Relaxed structures from a DFT study of Ir on B's site in BN (P63/mmc)

They can include metastable forms and reference structures, such as a clean host or a free molecule. Learned potentials proposed many of the starting structures, and made any amorphous part.

A periodic cell (B47IrN48, charge -2), relaxed in HSE06:
96
Lattice="3.7508 -6.4965 6.5286 -7.5016 0 6.5286 -5.001 -8.662 0" pbc="T T T"
N -3.607 -7.972 1.495
N 0.011 -1.439 1.532
B -1.264 -0.712 1.55
B -3.719 -9.369 1.563
N -3.746 -3.631 1.631
B -2.505 -2.912 1.629
B 0.007 -2.879 1.602
N -2.512 -1.474 1.63
B -2.434 -7.248 1.726
B -1.237 -5.066 1.732
N -1.236 -3.618 1.654
N -2.46 -5.791 1.86
B -3.769 -5.084 1.877
N -4.99 -5.619 2.545
B -4.976 -5.785 4.205
N -4.974 -7.241 4.627
N -6.236 -5.045 4.672
N -3.708 -5.047 4.664
B -6.207 -7.936 4.76
B -3.741 -7.936 4.755
N -7.47 -7.217 4.81
N -2.475 -7.218 4.805
B -7.461 -5.764 4.789
B -2.485 -5.766 4.784
B -6.223 -3.627 4.794
B -3.718 -3.629 4.792
N -4.97 -2.89 4.808
N -4.974 -11.548 4.919
B -7.469 -10.107 4.899
B -4.973 -10.103 4.885
B -2.481 -10.104 4.924
N -8.721 -9.384 4.9
N -6.223 -9.386 4.88
N -3.726 -9.383 4.87
N -1.224 -9.38 4.931
B -8.713 -7.935 4.885
B -1.233 -7.937 4.888
N 0.026 -7.215 4.925
B 0.024 -5.77 4.932
N -1.221 -5.05 4.913
B -1.222 -3.609 4.911
N -2.47 -2.888 4.904
B -4.965 -1.454 4.883
B -3.721 -12.262 4.95
N -2.483 -11.539 4.968
N 1.277 -5.051 4.957
B -1.221 -12.246 5.23
Ir -1.238 -13.124 7.266
N -2.622 -14.473 8.019
N -2.497 -10.135 8.15
B -3.735 -9.422 8.143
B -1.248 -9.418 8.143
N -3.745 -7.971 8.118
N -1.259 -7.971 8.132
B -4.984 -7.242 8.143
B -2.501 -7.25 8.133
N -6.255 -12.303 8.231
B -7.492 -11.579 8.205
N -9.973 -10.132 8.197
N -7.479 -10.138 8.209
N -4.992 -10.137 8.205
B -8.724 -9.41 8.226
B -6.231 -9.414 8.195
N -6.221 -7.968 8.179
B -0.011 -7.252 8.181
B -7.461 -7.238 8.228
N -7.48 -5.792 8.206
N -4.997 -5.796 8.157
N -2.517 -5.805 8.171
B -6.243 -5.064 8.164
B -3.755 -5.076 8.157
B -1.273 -5.085 8.231
N -6.242 -3.619 8.155
N -3.743 -3.636 8.182
B -4.988 -2.903 8.18
B -3.798 -13.756 8.251
B -4.993 -11.585 8.281
N -8.682 -7.971 8.278
N -0.052 -5.814 8.265
N -3.771 -12.302 8.394
B -2.462 -11.592 8.399
N -4.97 -11.543 11.44
B -4.971 -10.103 11.442
N -3.721 -9.381 11.429
N -6.217 -13.712 11.472
B -6.219 -12.259 11.48
N -7.46 -11.537 11.509
B -7.473 -10.104 11.477
N -6.222 -9.377 11.45
B -6.228 -7.939 11.462
B -3.719 -7.944 11.469
N -4.974 -7.22 11.481
N -2.466 -7.222 11.46
B -7.451 -14.448 11.553
B -4.987 -5.784 11.564
N -8.72 -13.735 11.675

A periodic cell (B47IrN48, charge +2), relaxed in DD-RSH-CAM:
96
Lattice="3.7508 -6.4965 6.5286 -7.5016 0 6.5286 -5.001 -8.662 0" pbc="T T T"
N -3.63 -8.01 1.488
B -3.722 -9.45 1.619
B -2.429 -7.21 1.621
N -2.492 -5.773 1.614
B -3.71 -5.006 1.634
N 0.002 -1.453 1.612
B -1.271 -0.781 1.633
B -1.231 -5.05 1.659
N -3.747 -3.591 1.723
N -1.247 -3.611 1.679
B -2.494 -2.891 1.722
B 0.006 -2.906 1.656
N -2.515 -1.457 1.723
N -2.503 -11.544 4.848
B -3.764 -12.264 4.852
N -5 -11.55 4.883
B -7.494 -10.11 4.905
B -5.001 -10.102 4.892
B -2.506 -10.086 4.868
N -8.748 -9.386 4.892
N -6.248 -9.384 4.897
N -3.752 -9.38 4.882
N -1.251 -9.382 4.881
B -8.731 -7.948 4.872
B -6.245 -7.941 4.896
B -3.753 -7.935 4.898
B -1.257 -7.936 4.892
N -7.497 -7.219 4.882
N -5 -7.217 4.897
N -2.502 -7.218 4.898
N -0.002 -7.218 4.885
B -7.496 -5.776 4.885
B -5.001 -5.776 4.905
B -2.506 -5.776 4.907
B -0.02 -5.78 4.874
N -6.252 -5.053 4.895
N -3.751 -5.054 4.91
N -1.253 -5.054 4.897
N 1.244 -5.053 4.851
B -6.248 -3.613 4.894
B -3.747 -3.614 4.913
B -1.253 -3.611 4.9
N -4.998 -2.891 4.903
N -2.498 -2.889 4.913
B -4.984 -1.458 4.882
Ir -1.247 -13.717 7.065
N -2.618 -14.502 8.018
N -1.252 -12.137 8.016
B -3.819 -13.702 8.147
N -3.761 -12.265 8.126
B -2.545 -11.496 8.147
N -6.257 -12.27 8.188
B -7.503 -11.551 8.189
B -5.019 -11.537 8.168
N -9.981 -10.13 8.216
N -7.494 -10.11 8.191
N -5.005 -10.102 8.183
N -2.513 -10.08 8.226
B -8.732 -9.395 8.205
B -6.25 -9.38 8.186
B -3.766 -9.367 8.206
B -1.255 -9.369 8.238
N -8.721 -7.947 8.214
N -6.243 -7.939 8.195
N -3.755 -7.933 8.205
N -1.259 -7.936 8.233
B -7.478 -7.217 8.203
B -5 -7.215 8.193
B -2.509 -7.215 8.213
B -0.016 -7.222 8.238
N -7.495 -5.775 8.193
N -5.001 -5.774 8.206
N -2.509 -5.774 8.218
N -0.029 -5.777 8.228
B -6.247 -5.056 8.191
B -3.754 -5.057 8.192
B -1.272 -5.048 8.209
N -6.248 -3.615 8.192
N -3.747 -3.618 8.209
B -4.992 -2.908 8.203
B -7.443 -14.471 11.358
N -6.245 -13.716 11.378
B -6.239 -12.265 11.375
B -8.753 -12.205 11.354
N -7.5 -11.545 11.374
N -5.001 -11.549 11.4
B -7.503 -10.089 11.393
B -5.002 -10.105 11.403
N -6.253 -9.383 11.404
N -3.751 -9.383 11.408
B -3.751 -7.955 11.382
B -6.266 -7.948 11.395
N -5.004 -7.222 11.378
N -2.496 -7.224 11.386
B -5.059 -5.807 11.355
N -8.752 -13.715 11.524

A periodic cell (B47IrN48, charge +1, net moment 1 μB), relaxed in DD-RSH-CAM:
96
Lattice="3.7508 -6.4965 6.5286 -7.5016 0 6.5286 -5.001 -8.662 0" pbc="T T T"
B -2.504 -2.895 1.537
N -2.522 -1.462 1.461
B -1.276 -0.768 1.472
N -3.754 -3.594 1.576
N -1.252 -3.613 1.594
B -0.001 -2.896 1.598
N -0.003 -1.448 1.596
B -3.721 -9.428 1.655
B -2.463 -7.22 1.733
N -2.502 -5.776 1.733
B -1.25 -5.054 1.651
B -3.736 -5.022 1.72
N -3.639 -8.02 1.873
N -5.017 -5.633 1.874
Ir -5.155 -7.313 2.73
B -3.749 -12.274 4.893
N -2.5 -11.553 4.899
N -5.001 -11.546 4.908
B -7.512 -10.108 4.908
B -4.995 -10.114 4.948
B -2.488 -10.116 4.923
N -8.753 -9.382 4.887
N -6.25 -9.381 4.939
N -1.247 -9.387 4.902
B -8.766 -7.943 4.904
B -1.237 -7.946 4.915
N -7.501 -7.217 4.941
N -4.989 -7.211 4.935
N 0.002 -7.218 4.879
B -7.507 -5.765 4.949
B 0.001 -5.775 4.885
N 1.248 -5.053 4.877
N -1.252 -5.05 4.905
B -6.256 -3.595 4.919
B -3.752 -3.596 4.925
B -1.251 -3.607 4.904
N -5.002 -2.883 4.903
N -2.501 -2.883 4.901
B -5.008 -1.44 4.883
N -3.744 -9.388 4.964
B -6.281 -7.955 5.006
B -3.709 -7.958 4.996
N -2.491 -7.218 4.964
B -2.493 -5.77 4.95
B -4.996 -5.729 4.999
N -6.252 -5.046 4.965
N -3.747 -5.044 4.968
N -2.607 -14.492 7.997
B -3.811 -13.705 8.008
B -0.017 -7.219 8.012
N -0.035 -5.772 8.002
N -6.258 -12.265 8.109
N -3.76 -12.263 8.132
B -7.504 -11.547 8.124
B -5.013 -11.54 8.124
N -9.982 -10.129 8.103
N -7.496 -10.105 8.13
N -5.004 -10.099 8.127
N -2.515 -10.072 8.096
B -8.74 -9.389 8.13
B -6.251 -9.381 8.134
B -3.763 -9.364 8.107
B -1.255 -9.368 8.093
N -8.729 -7.944 8.143
N -6.247 -7.937 8.124
N -3.76 -7.927 8.108
N -1.261 -7.931 8.071
B -7.49 -7.214 8.145
B -5.004 -7.208 8.136
B -2.509 -7.209 8.098
N -5.005 -5.769 8.133
N -2.511 -5.77 8.107
B -6.254 -5.051 8.149
B -3.755 -5.05 8.129
B -1.273 -5.044 8.074
N -6.254 -3.611 8.139
N -3.749 -3.613 8.123
B -4.995 -2.902 8.117
B -2.527 -11.498 8.186
N -7.502 -5.772 8.161
B -7.508 -14.437 11.399
N -8.754 -13.716 11.393
N -6.253 -13.716 11.414
B -8.751 -12.277 11.409
B -6.254 -12.273 11.418
N -7.501 -11.554 11.412
N -4.999 -11.551 11.434
B -7.498 -10.111 11.411
B -5.003 -10.105 11.415
N -6.251 -9.386 11.398
N -3.753 -9.382 11.414
B -6.25 -7.943 11.395
B -3.754 -7.938 11.397
N -5.002 -7.219 11.389
N -2.503 -7.218 11.398
B -5.001 -5.775 11.398

A periodic cell (B47IrN48), relaxed in DD-RSH-CAM:
96
Lattice="3.7508 -6.4965 6.5286 -7.5016 0 6.5286 -5.001 -8.662 0" pbc="T T T"
B -1.27 -0.742 1.361
B -2.507 -2.898 1.547
N -3.753 -3.605 1.629
N -1.252 -3.613 1.608
B 0 -2.887 1.593
N 0 -1.444 1.562
B -3.72 -9.408 1.693
B -1.26 -5.057 1.702
N -2.507 -5.778 1.84
B -3.763 -5.042 1.842
B -2.492 -7.233 1.852
N -3.653 -8.036 2.027
N -5.038 -5.641 2.03
Ir -5.329 -7.409 2.784
N -8.749 -9.38 4.849
B -3.748 -12.275 4.877
N -2.499 -11.553 4.888
N -4.999 -11.547 4.889
B -7.503 -10.102 4.861
B -4.989 -10.11 4.925
B -2.494 -10.113 4.927
N -6.24 -9.377 4.882
N -1.248 -9.387 4.905
B -8.756 -7.939 4.858
B -6.246 -7.935 4.94
B -1.241 -7.944 4.914
N -7.493 -7.21 4.886
N 0.003 -7.219 4.867
B -7.503 -5.761 4.931
B -2.492 -5.768 4.95
B 0.002 -5.775 4.87
N 1.249 -5.053 4.851
N -1.248 -5.048 4.895
B -6.254 -3.601 4.92
B -3.748 -3.596 4.917
B -1.249 -3.606 4.885
N -5.001 -2.882 4.899
N -2.497 -2.878 4.879
B -5.004 -1.441 4.865
N -3.742 -9.385 4.976
B -3.715 -7.944 5.004
N -4.97 -7.198 5.022
N -2.485 -7.214 4.975
B -4.988 -5.739 5.009
N -6.25 -5.044 4.981
N -3.74 -5.037 4.98
N -2.576 -14.48 7.76
B -3.777 -13.719 7.889
N 1.238 -7.963 7.939
N -0.026 -5.771 7.938
B -0.002 -7.217 7.972
B -1.26 -5.046 8.043
N -6.245 -12.265 8.081
N -3.748 -12.269 8.087
B -7.491 -11.543 8.109
B -4.993 -11.543 8.098
N -9.976 -10.123 8.109
N -7.488 -10.101 8.129
N -4.994 -10.096 8.124
N -2.506 -10.072 8.108
B -6.241 -9.378 8.136
B -3.75 -9.363 8.107
B -1.247 -9.372 8.116
N -6.241 -7.933 8.139
N -3.749 -7.922 8.116
N -1.248 -7.931 8.067
B -4.996 -7.205 8.141
B -2.495 -7.209 8.095
N -5.002 -5.765 8.141
N -2.504 -5.768 8.1
B -3.748 -5.047 8.124
N -6.246 -3.606 8.143
N -3.738 -3.609 8.114
B -4.987 -2.894 8.114
B -2.507 -11.507 8.224
B -8.737 -9.383 8.151
N -8.736 -7.941 8.197
B -7.494 -7.215 8.177
N -7.503 -5.772 8.191
B -6.254 -5.045 8.16
B -7.506 -14.438 11.378
N -8.752 -13.718 11.363
N -6.25 -13.717 11.387
B -8.752 -12.279 11.397
B -6.254 -12.274 11.404
N -7.502 -11.555 11.403
N -5.002 -11.55 11.425
B -7.502 -10.112 11.409
B -5.004 -10.106 11.409
N -6.253 -9.388 11.39
N -3.753 -9.384 11.408
B -6.251 -7.944 11.382
B -3.753 -7.94 11.382
N -5.002 -7.222 11.367
N -2.501 -7.219 11.38
B -5 -5.777 11.387

A periodic cell (B47IrN48, charge -1, net moment 1 μB), relaxed in DD-RSH-CAM:
96
Lattice="3.7508 -6.4965 6.5286 -7.5016 0 6.5286 -5.001 -8.662 0" pbc="T T T"
N -3.62 -7.999 1.43
N 0.003 -1.438 1.439
B -1.256 -0.696 1.387
B -3.717 -9.386 1.496
N -1.25 -3.605 1.648
B -0.003 -2.874 1.565
N -2.501 -1.436 1.604
B -2.47 -7.253 1.665
B -1.258 -5.055 1.688
B -2.495 -2.87 1.692
N -2.498 -5.777 1.756
N -3.738 -3.583 1.817
B -3.755 -5.029 1.909
N -5.007 -5.684 2.048
B -3.759 -12.266 4.789
N -5.006 -11.544 4.833
N -2.523 -11.539 4.784
B 0 -5.776 4.849
N 1.244 -5.055 4.777
B -7.496 -10.102 4.893
B -5 -10.1 4.856
B -2.509 -10.106 4.852
N -8.747 -9.385 4.891
N -6.249 -9.379 4.885
N -3.753 -9.378 4.864
N -1.25 -9.39 4.917
B -8.745 -7.941 4.879
B -6.244 -7.935 4.899
B -3.751 -7.935 4.891
B -1.25 -7.945 4.903
N -7.496 -7.218 4.9
N -4.997 -7.216 4.928
N -2.497 -7.218 4.908
N 0.001 -7.222 4.884
B -7.496 -5.776 4.909
B -4.996 -5.776 4.9
B -2.497 -5.775 4.907
N -6.249 -5.053 4.927
N -3.744 -5.051 4.929
N -1.247 -5.051 4.886
B -6.248 -3.613 4.916
B -3.745 -3.61 4.92
B -1.249 -3.606 4.874
N -4.996 -2.891 4.918
N -2.497 -2.884 4.907
B -4.994 -1.451 4.89
Ir -1.217 -13.296 6.951
N -2.63 -14.456 7.675
B -3.782 -13.724 8.042
N -6.255 -3.615 8.136
N -6.258 -12.286 8.192
N -3.762 -12.275 8.217
B -7.502 -11.567 8.189
B -5 -11.564 8.213
N -9.98 -10.14 8.169
N -7.493 -10.127 8.204
N -5.003 -10.115 8.217
B -8.741 -9.404 8.209
B -6.248 -9.399 8.207
B -3.758 -9.384 8.226
N -6.241 -7.954 8.2
N -3.757 -7.942 8.191
N -1.257 -7.944 8.216
B -7.486 -7.23 8.222
B -5.003 -7.225 8.182
B -2.505 -7.229 8.197
B -0.005 -7.223 8.171
N -7.503 -5.782 8.188
N -5.01 -5.783 8.171
N -2.514 -5.789 8.19
N -0.03 -5.785 8.182
B -6.261 -5.056 8.164
B -3.758 -5.068 8.174
B -1.265 -5.066 8.199
N -3.749 -3.631 8.176
B -4.996 -2.905 8.165
N -2.515 -10.086 8.294
B -1.253 -9.383 8.291
N -8.71 -7.961 8.257
B -2.496 -11.535 8.356
N -8.755 -13.757 11.295
N -5.006 -7.239 11.345
B -5.021 -5.801 11.319
B -7.491 -14.462 11.376
N -6.244 -13.722 11.383
B -6.249 -12.279 11.441
N -5 -11.554 11.445
B -5.002 -10.113 11.444
N -6.255 -9.395 11.448
N -3.75 -9.392 11.427
B -6.256 -7.952 11.403
B -3.749 -7.952 11.386
N -2.495 -7.238 11.375
B -8.788 -12.288 11.507
N -7.502 -11.566 11.508
B -7.506 -10.118 11.477

A periodic cell (B47IrN48, charge -2), relaxed in DD-RSH-CAM:
96
Lattice="3.7508 -6.4965 6.5286 -7.5016 0 6.5286 -5.001 -8.662 0" pbc="T T T"
N -3.636 -7.953 1.336
B -3.741 -9.365 1.509
B -2.444 -7.236 1.601
N -3.761 -3.644 1.563
N -1.239 -3.631 1.632
B -2.519 -2.938 1.601
B 0.007 -2.892 1.601
N 0.006 -1.454 1.556
B -3.815 -5.128 1.717
B -1.245 -5.078 1.686
N -2.521 -1.503 1.653
B -1.278 -0.751 1.67
N -6.341 -8.036 1.792
N -2.469 -5.804 1.751
N -4.991 -5.622 2.522
B -4.966 -5.788 4.187
N -4.973 -7.239 4.627
N -6.236 -5.045 4.644
N -3.708 -5.049 4.647
B -6.208 -7.937 4.74
B -3.743 -7.938 4.759
N -7.473 -7.215 4.798
N -2.478 -7.219 4.792
B -7.463 -5.763 4.777
B -2.485 -5.767 4.765
B -6.225 -3.625 4.778
B -3.718 -3.631 4.766
N -4.971 -2.892 4.789
N -4.973 -11.548 4.936
B -7.473 -10.107 4.878
B -4.976 -10.102 4.896
N -8.725 -9.382 4.88
N -6.227 -9.387 4.873
N -3.726 -9.386 4.893
N -1.227 -9.379 4.944
B -8.719 -7.932 4.872
B -1.235 -7.938 4.882
N 0.024 -7.212 4.916
B 0.024 -5.768 4.938
N -1.223 -5.05 4.893
B -1.223 -3.608 4.896
N -2.472 -2.888 4.875
B -4.968 -1.455 4.863
B -3.715 -12.258 5.021
B -2.48 -10.11 4.988
N 1.278 -5.051 5.004
N -2.478 -11.541 5.118
B -1.166 -12.239 5.382
Ir -1.323 -13.215 7.311
N -9.982 -10.118 8.15
N -6.238 -3.623 8.147
N -6.236 -12.295 8.207
B -7.483 -11.572 8.186
N -7.477 -10.131 8.177
N -4.985 -10.13 8.212
B -8.727 -9.403 8.17
B -6.231 -9.406 8.185
B -3.741 -9.397 8.196
B -1.237 -9.408 8.174
N -8.695 -7.967 8.198
N -6.22 -7.961 8.176
N -3.742 -7.955 8.152
N -1.252 -7.962 8.158
B 0 -7.252 8.197
B -7.466 -7.237 8.193
B -4.982 -7.231 8.157
B -2.492 -7.239 8.162
N -7.478 -5.793 8.184
N -4.988 -5.788 8.167
N -2.502 -5.794 8.176
B -6.238 -5.066 8.161
B -3.743 -5.068 8.161
B -1.253 -5.08 8.218
N -3.737 -3.626 8.169
B -4.989 -2.896 8.16
B -4.977 -11.578 8.26
N -2.503 -10.107 8.271
N -0.03 -5.807 8.264
B -3.758 -13.786 8.362
N -3.731 -12.295 8.401
B -2.494 -11.514 8.589
N -4.967 -11.539 11.403
B -4.972 -10.099 11.415
N -6.221 -9.372 11.422
N -3.721 -9.378 11.411
N -2.467 -7.223 11.446
N -6.222 -13.708 11.462
B -6.221 -12.249 11.452
N -7.447 -11.526 11.473
B -7.47 -10.105 11.46
B -6.229 -7.936 11.456
B -3.722 -7.941 11.461
N -4.975 -7.219 11.488
B -7.454 -14.448 11.554
B -4.978 -5.782 11.59
N -8.717 -13.738 11.7

A periodic cell (B47IrN48, charge -3, net moment 1 μB), relaxed in DD-RSH-CAM:
96
Lattice="3.7508 -6.4965 6.5286 -7.5016 0 6.5286 -5.001 -8.662 0" pbc="T T T"
N -3.612 -7.972 1.527
B -3.721 -9.361 1.597
N -3.752 -3.634 1.552
N -1.236 -3.622 1.649
B -2.519 -2.928 1.609
B 0.004 -2.88 1.624
N -2.523 -1.49 1.645
N 0.01 -1.446 1.589
B -1.277 -0.729 1.643
N -6.369 -8.011 1.686
B -2.433 -7.245 1.705
B -3.808 -5.132 1.716
B -1.241 -5.072 1.723
N -2.448 -5.798 1.826
N -4.99 -5.583 2.56
B -4.976 -5.779 4.158
N -4.977 -7.24 4.607
B -6.208 -7.937 4.733
B -3.746 -7.937 4.727
N -6.237 -5.048 4.673
N -3.707 -5.05 4.655
N -3.731 -9.383 4.848
N -7.474 -7.219 4.801
N -2.477 -7.219 4.782
B -7.462 -5.764 4.778
B -2.485 -5.768 4.759
B -6.224 -3.632 4.786
B -3.717 -3.635 4.771
N -4.97 -2.894 4.795
N -4.972 -11.55 4.908
B -7.47 -10.11 4.877
B -4.974 -10.106 4.865
B -2.483 -10.11 4.922
N -8.723 -9.387 4.892
N -6.225 -9.388 4.859
N -1.225 -9.379 4.915
B -8.719 -7.934 4.887
B -1.235 -7.941 4.87
N 0.026 -7.216 4.915
B 0.028 -5.771 4.935
N -1.22 -5.053 4.895
B -1.219 -3.611 4.89
N -2.469 -2.89 4.879
B -4.967 -1.458 4.881
B -3.707 -12.256 4.971
N -2.482 -11.532 5.003
N 1.278 -5.051 4.99
B -1.194 -12.217 5.403
Ir -1.295 -13.129 7.332
N -2.499 -10.122 8.13
B -3.729 -9.417 8.144
B -1.244 -9.418 8.102
N -3.742 -7.963 8.125
N -1.26 -7.965 8.119
B -4.978 -7.236 8.148
B -2.498 -7.244 8.131
N -6.255 -12.298 8.223
B -7.49 -11.573 8.201
N -9.97 -10.13 8.196
N -7.474 -10.132 8.196
N -4.988 -10.133 8.206
B -8.721 -9.406 8.211
B -6.224 -9.411 8.191
N -8.674 -7.969 8.247
N -6.214 -7.964 8.178
B -0.012 -7.252 8.18
B -7.455 -7.235 8.214
N -7.47 -5.79 8.206
N -4.992 -5.791 8.165
N -2.515 -5.799 8.166
B -6.238 -5.06 8.171
B -3.75 -5.069 8.159
B -1.27 -5.08 8.221
N -6.239 -3.617 8.167
N -3.741 -3.63 8.175
B -4.986 -2.899 8.186
B -3.79 -13.768 8.321
B -4.988 -11.585 8.289
N -0.055 -5.812 8.259
N -3.778 -12.303 8.429
B -2.454 -11.59 8.382
N -4.969 -11.543 11.418
B -7.469 -10.108 11.449
B -4.972 -10.104 11.423
N -6.218 -9.373 11.422
N -3.721 -9.382 11.422
N -6.22 -13.712 11.492
B -6.227 -12.251 11.469
N -7.449 -11.526 11.474
B -6.226 -7.938 11.459
B -3.72 -7.946 11.48
N -4.972 -7.22 11.501
N -2.466 -7.225 11.477
B -7.458 -14.445 11.588
B -4.978 -5.78 11.6
N -8.721 -13.736 11.729

A periodic cell (B47IrN48, charge -4), relaxed in DD-RSH-CAM:
96
Lattice="3.7508 -6.4965 6.5286 -7.5016 0 6.5286 -5.001 -8.662 0" pbc="T T T"
N -3.747 -3.626 1.526
B -3.705 -9.369 1.636
N -3.586 -7.998 1.621
B -2.523 -2.921 1.608
B 0 -2.872 1.633
N -2.527 -1.484 1.647
N 0.01 -1.441 1.604
B -1.282 -0.711 1.637
N -6.388 -8 1.652
B -3.796 -5.137 1.686
B -1.235 -5.07 1.745
N -1.236 -3.618 1.658
B -2.424 -7.251 1.754
N -2.428 -5.796 1.869
N -4.992 -5.548 2.556
B -4.979 -5.77 4.116
N -4.977 -7.24 4.577
N -3.704 -5.048 4.649
B -6.208 -7.935 4.708
B -3.746 -7.938 4.696
B -2.483 -5.768 4.748
N -6.241 -5.046 4.664
B -4.973 -10.107 4.845
N -6.225 -9.388 4.846
N -3.732 -9.383 4.821
N -7.474 -7.22 4.796
N -2.475 -7.22 4.774
B -7.464 -5.763 4.763
B -6.225 -3.634 4.782
B -3.715 -3.636 4.767
N -4.969 -2.895 4.796
N -4.972 -11.551 4.896
B -7.468 -10.109 4.873
B -2.485 -10.116 4.89
N -8.722 -9.388 4.899
N -1.224 -9.38 4.9
B -8.719 -7.933 4.892
B -1.234 -7.945 4.865
N 0.027 -7.218 4.925
B 0.033 -5.77 4.944
N -1.217 -5.053 4.9
B -1.217 -3.612 4.889
N -2.467 -2.89 4.879
B -4.968 -1.459 4.894
B -3.703 -12.256 4.958
N -2.485 -11.53 4.952
N 1.28 -5.052 4.999
B 2.53 -5.776 5.116
B -1.223 -12.21 5.477
Ir -1.249 -13.081 7.351
N -2.505 -10.12 8.056
B -3.725 -9.421 8.116
B -1.25 -9.425 8.059
N -3.746 -7.96 8.113
N -1.266 -7.965 8.103
B -4.978 -7.234 8.144
B -2.502 -7.245 8.119
N -6.268 -12.3 8.228
B -7.495 -11.576 8.207
B -2.442 -11.637 8.221
N -9.958 -10.145 8.21
N -7.471 -10.135 8.2
N -4.992 -10.131 8.193
B -8.715 -9.409 8.227
B -6.221 -9.412 8.188
N -6.211 -7.963 8.175
B -0.019 -7.251 8.178
B -7.449 -7.234 8.225
N -7.463 -5.789 8.219
N -4.994 -5.79 8.164
N -2.523 -5.8 8.162
B -6.238 -5.056 8.176
B -3.753 -5.071 8.158
B -1.28 -5.08 8.223
N -6.242 -3.616 8.173
N -3.743 -3.636 8.174
B -4.985 -2.906 8.197
B -3.805 -13.758 8.299
B -4.995 -11.588 8.289
N -8.66 -7.973 8.269
N -0.071 -5.813 8.264
N -3.803 -12.303 8.414
N -4.973 -11.544 11.427
B -4.972 -10.107 11.431
N -6.217 -9.376 11.43
N -3.72 -9.384 11.432
N -6.218 -13.714 11.512
B -6.236 -12.253 11.49
N -7.458 -11.528 11.5
B -7.47 -10.116 11.457
B -6.223 -7.941 11.476
B -3.718 -7.947 11.507
N -4.972 -7.224 11.533
N -2.464 -7.228 11.508
B -7.463 -14.441 11.63
N -8.719 -13.74 11.76

A periodic cell (B47IrN48, charge -2, net moment 2 μB), relaxed in DD-RSH-CAM:
96
Lattice="3.7508 -6.4965 6.5286 -7.5016 0 6.5286 -5.001 -8.662 0" pbc="T T T"
N -3.602 -7.982 1.503
N 0.011 -1.441 1.541
B -3.715 -9.373 1.566
B -2.502 -2.911 1.643
B 0.007 -2.879 1.609
N -2.514 -1.476 1.636
B -1.267 -0.714 1.557
B -2.436 -7.255 1.723
B -1.238 -5.068 1.735
N -3.745 -3.626 1.659
N -1.236 -3.62 1.661
N -2.461 -5.793 1.861
B -3.762 -5.072 1.906
N -4.99 -5.617 2.534
B -4.976 -5.783 4.202
N -4.975 -7.237 4.627
N -6.237 -5.046 4.672
N -3.708 -5.048 4.662
B -6.206 -7.936 4.751
B -3.742 -7.934 4.751
N -7.47 -7.217 4.802
N -2.475 -7.217 4.801
B -7.462 -5.764 4.785
B -2.484 -5.766 4.778
B -6.223 -3.628 4.793
B -3.717 -3.629 4.785
N -4.97 -2.891 4.806
B -3.72 -12.262 4.943
N -4.973 -11.548 4.91
B -7.468 -10.108 4.885
B -4.973 -10.102 4.875
B -2.482 -10.102 4.918
N -8.72 -9.385 4.891
N -6.223 -9.386 4.866
N -3.727 -9.382 4.865
N -1.224 -9.38 4.928
B -8.712 -7.936 4.878
B -1.234 -7.936 4.884
N 0.026 -7.215 4.921
B 0.024 -5.77 4.927
N -1.22 -5.05 4.899
B -1.221 -3.608 4.897
N -2.469 -2.888 4.889
B -4.965 -1.455 4.881
N -2.484 -11.537 4.959
N 1.277 -5.051 4.954
B -1.221 -12.245 5.21
Ir -1.238 -13.137 7.274
N -2.627 -14.481 8.028
N -3.746 -7.968 8.138
B -2.502 -7.248 8.149
B -3.795 -13.76 8.248
N -6.254 -12.302 8.226
B -7.492 -11.579 8.201
N -9.97 -10.137 8.192
N -7.477 -10.138 8.204
N -4.992 -10.136 8.212
N -2.5 -10.127 8.182
B -8.723 -9.411 8.217
B -6.23 -9.414 8.198
B -3.738 -9.417 8.164
B -1.249 -9.414 8.174
N -6.221 -7.967 8.186
N -1.261 -7.97 8.15
B -0.012 -7.251 8.185
B -7.461 -7.239 8.227
B -4.985 -7.241 8.155
N -7.48 -5.792 8.209
N -4.998 -5.796 8.166
N -2.518 -5.804 8.176
B -6.243 -5.064 8.169
B -3.754 -5.077 8.163
B -1.273 -5.084 8.228
N -6.242 -3.62 8.159
N -3.742 -3.637 8.18
B -4.987 -2.906 8.18
B -4.991 -11.585 8.28
N -8.68 -7.972 8.269
N -0.053 -5.812 8.257
N -3.769 -12.302 8.394
B -2.469 -11.578 8.431
N -4.971 -11.543 11.431
B -4.972 -10.103 11.439
N -3.722 -9.382 11.427
B -7.451 -14.449 11.54
N -6.216 -13.712 11.466
B -6.221 -12.26 11.471
N -7.46 -11.535 11.498
B -7.473 -10.103 11.472
N -6.222 -9.377 11.451
B -6.228 -7.938 11.464
B -3.719 -7.945 11.47
N -4.973 -7.22 11.484
N -2.466 -7.224 11.461
N -8.72 -13.734 11.648
B -4.987 -5.784 11.553
